Magnetic moments of Hf9W4Ni (P63/mmc)

The starting structure is Materials Project mp-1192493.

Method
VASP relaxed the atoms and the lattice in PBE, with PBE PAW potentials (Ni_pv, Hf_pv, W_sv), a 520 eV cutoff, Gaussian smearing of 0.1 eV and 4×4×3 k-points along the computed cell's own vectors. The spins are collinear and spin–orbit coupling is left out, so no moment has an orbital part. An atom's moment is the part within a sphere round it, so the atoms' moments needn't add up to the cell's.

Computing times, on virtual CPUs of a shared Intel Xeon server
Method | k-points | Work | Runs | Total CPU time
PBE (VASP) | 4×4×3 | 1 cell of 28 atoms, relaxed | 3 | 4.1 h
A total includes any relaxation, mostly from another method's geometry, and further runs for band edges, spin states, other properties or references, whose cells and meshes can differ.

The PBE formation energy is against the pure elements, each relaxed by the same method, and has no fitted corrections. In a test on known compounds, such values lay typically 0.05 eV per atom from measured enthalpies, and over 0.18 in one case of ten. It doesn't show whether the crystal is stable against other compounds.

Results
Property | Method and value
Net spin moment of the 28-atom cell | PBE gives 0.00 μB
Formation energy | PBE gives −0.161 eV/atom
Volume | PBE gives 19.83 Å³ per atom

In PBE the state given has no atom with a moment of 0.1 μB or more, and no gap or one of under 0.1 eV. Its spins started with sizes of 1.5 μB on Ni. The crystal was first relaxed from a start with parallel spins, and one other pattern of signs was then tried at that geometry. That ended with much the same moments as the first. An order that wasn't tried may lie lower. The relaxation kept the symmetry of the atoms and their starting spins. Any distortions of under 0.02 Å were then averaged out.

Structure
The crystal is hexagonal, P63/mmc (No. 194), with a = 8.695 Å, c = 8.482 Å. These and the sites are of the conventional cell, and the computed one has 28 atoms.

Element | Site | Position | Spin moment in PBE (μB)
Ni | 2c | 1/3, 2/3, 1/4 | 0.00
Hf | 12k | 0.1994, 0.3988, 0.0584 | 0.00
Hf | 6h | 0.5423, 0.0846, 1/4 | 0.00
W | 6h | 0.2243, 0.1121, 1/4 | 0.00
W | 2a | 0, 0, 0 | 0.00